Relaxed structures: WIrO4

One point defect at a time was put into WIrO4: W vacancy; Ir-on-W antisite; Ir vacancy. The perfect cell has 24 atoms. Its lattice was held, and the atoms relaxed.

WIrO4 (I41md), relaxed in PBE:
{"group": "I4_1md", "cell": {"a": 6.58, "c": 6.285}, "sites": [["Ir", "4a", 0, 0, 0.7488], ["O", "8b", 0, 0.3049, 0.2582], ["O", "8b", 0, 0.3077, 0.7395], ["W", "4a", 0, 0, 0.2558]]}

A neutral W vacancy in WIrO4 (I41md), 24-atom cell, relaxed in r2SCAN:
23
Lattice="0 0 -6.2948 0 6.4962 0 6.4962 0 0" pbc="T T T"
W 3.248 3.248 -6.162
O 3.248 2.019 -4.844
O 3.248 4.477 -4.844
O 0 1.238 -4.719
Ir 0 3.248 -4.732
O 0 5.258 -4.719
W 0 0 -3.266
Ir 3.248 3.248 -3.155
O 1.272 3.248 -3.074
O 5.224 3.248 -3.074
O 1.79 0 -2.864
O 4.706 0 -2.864
W 0 3.248 -1.657
O 0 1.329 -1.619
O 0 5.167 -1.619
Ir 3.248 0 -1.487
O 3.248 2.025 -1.498
O 3.248 4.471 -1.498
Ir 0 0 -0.104
O 1.895 0 -0.118
O 4.601 0 -0.118
O 1.235 3.248 -0.077
O 5.261 3.248 -0.077

A neutral W vacancy in WIrO4 (I41md), 24-atom cell, relaxed in PBE:
23
Lattice="0 0 -6.2852 0 6.5799 0 6.5799 0 0" pbc="T T T"
W 3.29 3.29 -6.204
O 3.29 2.1 -4.81
O 3.29 4.48 -4.81
O 0 1.256 -4.714
Ir 0 3.29 -4.715
O 0 5.324 -4.714
W 0 0 -3.243
O 1.316 3.29 -3.067
Ir 3.29 3.29 -3.144
O 5.264 3.29 -3.067
O 1.815 0 -2.861
O 4.765 0 -2.861
W 0 3.29 -1.67
O 0 1.356 -1.623
O 0 5.224 -1.623
Ir 3.29 0 -1.492
O 3.29 2.019 -1.483
O 3.29 4.561 -1.483
Ir 0 0 -0.106
O 1.912 0 -0.126
O 4.668 0 -0.126
O 1.244 3.29 -0.08
O 5.336 3.29 -0.08

A neutral Ir-on-W antisite in WIrO4 (I41md), 24-atom cell, relaxed in r2SCAN:
24
Lattice="0 0 -6.2948 0 6.4962 0 6.4962 0 0" pbc="T T T"
Ir 0 0 -6.289
O 1.998 0 -6.284
O 4.498 0 -6.284
W 3.248 3.248 -6.292
O 3.248 2.01 -4.806
O 3.248 4.487 -4.806
Ir 3.248 0 -4.717
O 0 1.245 -4.662
Ir 0 3.248 -4.724
O 0 5.252 -4.662
W 0 0 -3.209
O 1.94 0 -3.117
O 4.556 0 -3.117
O 1.248 3.248 -3.084
Ir 3.248 3.248 -3.148
O 5.248 3.248 -3.084
Ir 3.248 0 -1.55
O 0 1.272 -1.617
W 0 3.248 -1.629
O 0 5.224 -1.617
O 3.248 2.008 -1.49
O 3.248 4.488 -1.49
O 1.243 3.248 -0.076
O 5.253 3.248 -0.076

A neutral Ir-on-W antisite in WIrO4 (I41md), 24-atom cell, relaxed in PBE:
24
Lattice="0 0 -6.2852 0 6.5799 0 6.5799 0 0" pbc="T T T"
Ir 0 0 -6.276
O 2.017 0 -6.277
O 4.563 0 -6.277
W 3.29 3.29 -6.283
O 3.29 2.027 -4.797
O 3.29 4.553 -4.797
Ir 3.29 0 -4.71
O 0 1.27 -4.652
Ir 0 3.29 -4.711
O 0 5.31 -4.652
W 0 0 -3.196
O 1.966 0 -3.119
O 4.614 0 -3.119
O 1.277 3.29 -3.076
Ir 3.29 3.29 -3.145
O 5.302 3.29 -3.076
Ir 3.29 0 -1.553
O 0 1.291 -1.616
W 0 3.29 -1.624
O 0 5.289 -1.616
O 3.29 2.026 -1.492
O 3.29 4.554 -1.492
O 1.262 3.29 -0.075
O 5.318 3.29 -0.075

A neutral Ir vacancy in WIrO4 (I41md), 24-atom cell, relaxed in r2SCAN:
23
Lattice="0 0 -6.2948 0 6.4962 0 6.4962 0 0" pbc="T T T"
Ir 0 0 -6.289
O 2.004 0 -6.232
O 4.492 0 -6.232
W 3.248 0 -4.777
O 3.248 1.99 -4.733
O 3.248 4.506 -4.733
O 0 1.273 -4.605
O 0 5.223 -4.605
W 0 0 -3.342
O 1.995 0 -3.211
O 4.501 0 -3.211
Ir 3.248 3.248 -3.064
O 1.308 3.248 -2.904
O 5.189 3.248 -2.904
W 0 3.248 -1.67
Ir 3.248 0 -1.575
O 0 1.219 -1.639
O 0 5.277 -1.639
O 3.248 1.947 -1.479
O 3.248 4.549 -1.479
O 1.37 3.248 -0.212
O 5.126 3.248 -0.212
W 3.248 3.248 -0.078

A neutral Ir vacancy in WIrO4 (I41md), 24-atom cell, relaxed in PBE:
23
Lattice="0 0 -6.2852 0 6.5799 0 6.5799 0 0" pbc="T T T"
Ir 0 0 -6.269
O 2.018 0 -6.219
O 4.562 0 -6.219
W 3.29 0 -4.766
O 3.29 2.021 -4.723
O 3.29 4.559 -4.723
O 0 1.305 -4.601
O 0 5.275 -4.601
W 0 0 -3.344
O 2.019 0 -3.208
O 4.561 0 -3.208
Ir 3.29 3.29 -3.044
O 1.333 3.29 -2.897
O 5.247 3.29 -2.897
W 0 3.29 -1.661
Ir 3.29 0 -1.57
O 0 1.23 -1.638
O 0 5.35 -1.638
O 3.29 1.949 -1.474
O 3.29 4.631 -1.474
O 1.393 3.29 -0.223
O 5.187 3.29 -0.223
W 3.29 3.29 -0.094
